Relaxed structures: Mg2InCr3S8

In Mg2InCr3S8, one Cr atom in 6 was replaced by V, Ni or Zn. All runs used one cell of 28 atoms, in which the atoms and the lattice relaxed.

Mg2InCr3S8 (R-3m), spin-polarized, not the ground state, relaxed in PBE0-1/3:
{"group": "R-3m", "cell": {"a": 7.251, "c": 18.049}, "sites": [["Cr", "9d", 0, 0.5, 0.5], ["In", "3a", 0, 0, 0], ["Mg", "6c", 0, 0, 0.3748], ["S", "6c", 0, 0, 0.2375], ["S", "18h", 0.0228, 0.5114, 0.7597]]}

V substituting for Cr in Mg2InCr3S8 (R-3m), 1 in 6, spin-polarized, not the ground state, relaxed in r2SCAN:
{"group": "C2/m", "cell": {"a": 12.63, "b": 7.277, "c": 12.806, "beta": 109.47}, "sites": [["Cr", "2a", 0, 0, 0], ["Cr", "4e", 0.25, 0.25, 0], ["Cr", "4f", 0.25, 0.25, 0.5], ["In", "4i", 0.2496, 0, 0.2499], ["Mg", "4i", 0.0629, 0, 0.6888], ["Mg", "4i", 0.0637, 0.5, 0.1881], ["S", "4i", 0.1309, 0, 0.8941], ["S", "4i", 0.1331, 0.5, 0.3925], ["S", "4i", 0.1409, 0.5, 0.8888], ["S", "4i", 0.1413, 0, 0.3889], ["S", "8j", 0.1258, 0.2338, 0.1095], ["S", "8j", 0.1261, 0.2638, 0.6098], ["V", "2d", 0, 0.5, 0.5]]}

V substituting for Cr in Mg2InCr3S8 (R-3m), 1 in 6, spin-polarized, not the ground state, relaxed in PBEsol:
{"group": "C2/m", "cell": {"a": 12.453, "b": 7.202, "c": 12.718, "beta": 109.01}, "sites": [["Cr", "2a", 0, 0, 0], ["Cr", "4e", 0.25, 0.25, 0], ["Cr", "4f", 0.25, 0.25, 0.5], ["In", "4i", 0.2492, 0, 0.25], ["Mg", "4i", 0.0631, 0.5, 0.1883], ["Mg", "4i", 0.0636, 0, 0.6899], ["S", "4i", 0.1321, 0, 0.8962], ["S", "4i", 0.1325, 0.5, 0.3947], ["S", "4i", 0.1419, 0, 0.3926], ["S", "4i", 0.1425, 0.5, 0.8922], ["S", "8j", 0.1247, 0.2325, 0.1074], ["S", "8j", 0.126, 0.2655, 0.609], ["V", "2d", 0, 0.5, 0.5]]}

V substituting for Cr in Mg2InCr3S8 (R-3m), 1 in 6, spin-polarized, not the ground state, relaxed in r2SCAN+rVV10:
{"group": "C2/m", "cell": {"a": 12.588, "b": 7.248, "c": 12.77, "beta": 109.47}, "sites": [["Cr", "2a", 0, 0, 0], ["Cr", "4e", 0.25, 0.25, 0], ["Cr", "4f", 0.25, 0.25, 0.5], ["In", "4i", 0.2498, 0, 0.25], ["Mg", "4i", 0.0628, 0, 0.6893], ["Mg", "4i", 0.0637, 0.5, 0.1885], ["S", "4i", 0.1308, 0, 0.8941], ["S", "4i", 0.1329, 0.5, 0.3924], ["S", "4i", 0.1407, 0.5, 0.8887], ["S", "4i", 0.1411, 0, 0.3888], ["S", "8j", 0.1257, 0.2342, 0.1095], ["S", "8j", 0.126, 0.2632, 0.6097], ["V", "2d", 0, 0.5, 0.5]]}

V substituting for Cr in Mg2InCr3S8 (R-3m), 1 in 6, spin-polarized, not the ground state, relaxed in HSE06:
{"group": "C2/m", "cell": {"a": 12.59, "b": 7.275, "c": 12.783, "beta": 109.13}, "sites": [["Cr", "2a", 0, 0, 0], ["Cr", "4e", 0.25, 0.25, 0], ["Cr", "4f", 0.25, 0.25, 0.5], ["In", "4i", 0.2491, 0, 0.2497], ["Mg", "4i", 0.0626, 0.5, 0.1868], ["Mg", "4i", 0.0632, 0, 0.6885], ["S", "4i", 0.1315, 0, 0.8943], ["S", "4i", 0.1323, 0.5, 0.3927], ["S", "4i", 0.1411, 0, 0.3902], ["S", "4i", 0.1416, 0.5, 0.8899], ["S", "8j", 0.1255, 0.2326, 0.1097], ["S", "8j", 0.1274, 0.2655, 0.6117], ["V", "2d", 0, 0.5, 0.5]]}

V substituting for Cr in Mg2InCr3S8 (R-3m), 1 in 6, spin-polarized, not the ground state, relaxed in PBE0-1/3:
{"group": "C2/m", "cell": {"a": 12.604, "b": 7.257, "c": 12.758, "beta": 109.51}, "sites": [["Cr", "2a", 0, 0, 0], ["Cr", "4e", 0.25, 0.25, 0], ["Cr", "4f", 0.25, 0.25, 0.5], ["In", "4i", 0.2498, 0, 0.25], ["Mg", "4i", 0.0625, 0, 0.6888], ["Mg", "4i", 0.0635, 0.5, 0.188], ["S", "4i", 0.1309, 0, 0.8943], ["S", "4i", 0.1331, 0.5, 0.3926], ["S", "4i", 0.1412, 0.5, 0.8883], ["S", "4i", 0.1417, 0, 0.3883], ["S", "8j", 0.1262, 0.2333, 0.1099], ["S", "8j", 0.1267, 0.2638, 0.6103], ["V", "2d", 0, 0.5, 0.5]]}

Ni substituting for Cr in Mg2InCr3S8 (R-3m), 1 in 6, spin-polarized, not the ground state, relaxed in r2SCAN:
{"group": "C2/m", "cell": {"a": 12.604, "b": 7.226, "c": 12.814, "beta": 109.95}, "sites": [["Cr", "2a", 0, 0, 0], ["Cr", "4e", 0.25, 0.25, 0], ["Cr", "4f", 0.25, 0.25, 0.5], ["In", "4i", 0.248, 0.5, 0.7491], ["Mg", "4i", 0.0621, 0, 0.6845], ["Mg", "4i", 0.0641, 0.5, 0.1871], ["Ni", "2d", 0, 0.5, 0.5], ["S", "4i", 0.1296, 0, 0.8919], ["S", "4i", 0.1358, 0.5, 0.3898], ["S", "4i", 0.1402, 0.5, 0.8889], ["S", "4i", 0.1414, 0, 0.3878], ["S", "8j", 0.1208, 0.2723, 0.6035], ["S", "8j", 0.1273, 0.2339, 0.1095]]}

Ni substituting for Cr in Mg2InCr3S8 (R-3m), 1 in 6, spin-polarized, not the ground state, relaxed in PBEsol:
{"group": "C2/m", "cell": {"a": 12.446, "b": 7.151, "c": 12.723, "beta": 109.7}, "sites": [["Cr", "2a", 0, 0, 0], ["Cr", "4e", 0.25, 0.25, 0], ["Cr", "4f", 0.25, 0.25, 0.5], ["In", "4i", 0.2484, 0.5, 0.7491], ["Mg", "4i", 0.0637, 0, 0.6854], ["Mg", "4i", 0.0642, 0.5, 0.1884], ["Ni", "2d", 0, 0.5, 0.5], ["S", "4i", 0.1305, 0, 0.894], ["S", "4i", 0.1349, 0.5, 0.3935], ["S", "4i", 0.1415, 0.5, 0.8915], ["S", "4i", 0.142, 0, 0.3907], ["S", "8j", 0.1207, 0.2734, 0.6015], ["S", "8j", 0.1265, 0.2333, 0.1075]]}

Ni substituting for Cr in Mg2InCr3S8 (R-3m), 1 in 6, spin-polarized, not the ground state, relaxed in r2SCAN+rVV10:
{"group": "C2/m", "cell": {"a": 12.559, "b": 7.201, "c": 12.78, "beta": 109.98}, "sites": [["Cr", "2a", 0, 0, 0], ["Cr", "4e", 0.25, 0.25, 0], ["Cr", "4f", 0.25, 0.25, 0.5], ["In", "4i", 0.2481, 0.5, 0.7491], ["Mg", "4i", 0.0627, 0, 0.6847], ["Mg", "4i", 0.0643, 0.5, 0.1873], ["Ni", "2d", 0, 0.5, 0.5], ["S", "4i", 0.1294, 0, 0.8917], ["S", "4i", 0.1355, 0.5, 0.3897], ["S", "4i", 0.1399, 0.5, 0.8887], ["S", "4i", 0.141, 0, 0.3876], ["S", "8j", 0.1205, 0.2722, 0.6032], ["S", "8j", 0.1273, 0.2344, 0.1096]]}

Ni substituting for Cr in Mg2InCr3S8 (R-3m), 1 in 6, spin-polarized, not the ground state, relaxed in HSE06:
{"group": "C2/m", "cell": {"a": 12.617, "b": 7.219, "c": 12.803, "beta": 110.14}, "sites": [["Cr", "2a", 0, 0, 0], ["Cr", "4e", 0.25, 0.25, 0], ["Cr", "4f", 0.25, 0.25, 0.5], ["In", "4i", 0.2482, 0.5, 0.7493], ["Mg", "4i", 0.0616, 0, 0.6842], ["Mg", "4i", 0.0644, 0.5, 0.1869], ["Ni", "2d", 0, 0.5, 0.5], ["S", "4i", 0.1294, 0, 0.8923], ["S", "4i", 0.1373, 0.5, 0.3894], ["S", "4i", 0.1404, 0.5, 0.8884], ["S", "4i", 0.1419, 0, 0.3873], ["S", "8j", 0.121, 0.2725, 0.6032], ["S", "8j", 0.1277, 0.2336, 0.1093]]}

Ni substituting for Cr in Mg2InCr3S8 (R-3m), 1 in 6, spin-polarized, not the ground state, relaxed in PBE0-1/3:
{"group": "C2/m", "cell": {"a": 12.604, "b": 7.211, "c": 12.783, "beta": 110.22}, "sites": [["Cr", "2a", 0, 0, 0], ["Cr", "4e", 0.25, 0.25, 0], ["Cr", "4f", 0.25, 0.25, 0.5], ["In", "4i", 0.2483, 0.5, 0.7494], ["Mg", "4i", 0.0617, 0, 0.6844], ["Mg", "4i", 0.0646, 0.5, 0.1869], ["Ni", "2d", 0, 0.5, 0.5], ["S", "4i", 0.1292, 0, 0.8921], ["S", "4i", 0.1377, 0.5, 0.3891], ["S", "4i", 0.1402, 0.5, 0.8878], ["S", "4i", 0.1418, 0, 0.3866], ["S", "8j", 0.1213, 0.2719, 0.6038], ["S", "8j", 0.1279, 0.2337, 0.1096]]}

Zn substituting for Cr in Mg2InCr3S8 (R-3m), 1 in 6, spin-polarized, not the ground state, relaxed in r2SCAN:
{"group": "C2/m", "cell": {"a": 12.662, "b": 7.26, "c": 12.844, "beta": 109.94}, "sites": [["Cr", "2a", 0, 0, 0], ["Cr", "4e", 0.25, 0.25, 0], ["Cr", "4f", 0.25, 0.25, 0.5], ["In", "4i", 0.2494, 0.5, 0.749], ["Mg", "4i", 0.0642, 0, 0.6879], ["Mg", "4i", 0.0648, 0.5, 0.1876], ["S", "4i", 0.13, 0, 0.8937], ["S", "4i", 0.1377, 0.5, 0.3905], ["S", "4i", 0.1399, 0, 0.3882], ["S", "4i", 0.1404, 0.5, 0.8883], ["S", "8j", 0.1267, 0.2336, 0.1087], ["S", "8j", 0.1295, 0.2623, 0.6099], ["Zn", "2d", 0, 0.5, 0.5]]}

Zn substituting for Cr in Mg2InCr3S8 (R-3m), 1 in 6, spin-polarized, not the ground state, relaxed in PBEsol:
{"group": "C2/m", "cell": {"a": 12.544, "b": 7.172, "c": 12.785, "beta": 110.15}, "sites": [["Cr", "2a", 0, 0, 0], ["Cr", "4e", 0.25, 0.25, 0], ["Cr", "4f", 0.25, 0.25, 0.5], ["In", "4i", 0.2489, 0.5, 0.7485], ["Mg", "4i", 0.0657, 0, 0.689], ["Mg", "4i", 0.0665, 0.5, 0.1893], ["S", "4i", 0.1301, 0, 0.8959], ["S", "4i", 0.1367, 0.5, 0.3924], ["S", "4i", 0.1406, 0, 0.3905], ["S", "4i", 0.1412, 0.5, 0.8902], ["S", "8j", 0.1266, 0.2332, 0.1057], ["S", "8j", 0.1314, 0.2605, 0.608], ["Zn", "2d", 0, 0.5, 0.5]]}

Zn substituting for Cr in Mg2InCr3S8 (R-3m), 1 in 6, spin-polarized, not the ground state, relaxed in r2SCAN+rVV10:
{"group": "C2/m", "cell": {"a": 12.619, "b": 7.23, "c": 12.812, "beta": 109.97}, "sites": [["Cr", "2a", 0, 0, 0], ["Cr", "4e", 0.25, 0.25, 0], ["Cr", "4f", 0.25, 0.25, 0.5], ["In", "4i", 0.2493, 0.5, 0.749], ["Mg", "4i", 0.0643, 0, 0.6884], ["Mg", "4i", 0.0649, 0.5, 0.1882], ["S", "4i", 0.1298, 0, 0.8937], ["S", "4i", 0.1372, 0.5, 0.3906], ["S", "4i", 0.1397, 0, 0.388], ["S", "4i", 0.1401, 0.5, 0.8882], ["S", "8j", 0.1266, 0.2342, 0.1086], ["S", "8j", 0.1294, 0.2617, 0.6098], ["Zn", "2d", 0, 0.5, 0.5]]}

Zn substituting for Cr in Mg2InCr3S8 (R-3m), 1 in 6, spin-polarized, not the ground state, relaxed in HSE06:
{"group": "C2/m", "cell": {"a": 12.681, "b": 7.263, "c": 12.831, "beta": 110.31}, "sites": [["Cr", "2a", 0, 0, 0], ["Cr", "4e", 0.25, 0.25, 0], ["Cr", "4f", 0.25, 0.25, 0.5], ["In", "4i", 0.2493, 0.5, 0.7496], ["Mg", "4i", 0.0624, 0, 0.6872], ["Mg", "4i", 0.0653, 0.5, 0.187], ["S", "4i", 0.1297, 0, 0.8939], ["S", "4i", 0.138, 0.5, 0.3895], ["S", "4i", 0.1404, 0.5, 0.888], ["S", "4i", 0.1413, 0, 0.3873], ["S", "8j", 0.1275, 0.2333, 0.1086], ["S", "8j", 0.1288, 0.262, 0.6088], ["Zn", "2d", 0, 0.5, 0.5]]}

Zn substituting for Cr in Mg2InCr3S8 (R-3m), 1 in 6, spin-polarized, not the ground state, relaxed in PBE0-1/3:
{"group": "C2/m", "cell": {"a": 12.655, "b": 7.251, "c": 12.803, "beta": 110.33}, "sites": [["Cr", "2a", 0, 0, 0], ["Cr", "4e", 0.25, 0.25, 0], ["Cr", "4f", 0.25, 0.25, 0.5], ["In", "4i", 0.2492, 0.5, 0.7498], ["Mg", "4i", 0.0619, 0, 0.6871], ["Mg", "4i", 0.0653, 0.5, 0.1871], ["S", "4i", 0.1296, 0, 0.8936], ["S", "4i", 0.1385, 0.5, 0.389], ["S", "4i", 0.1402, 0.5, 0.8876], ["S", "4i", 0.1416, 0, 0.3867], ["S", "8j", 0.1277, 0.2334, 0.1091], ["S", "8j", 0.1279, 0.2627, 0.6087], ["Zn", "2d", 0, 0.5, 0.5]]}
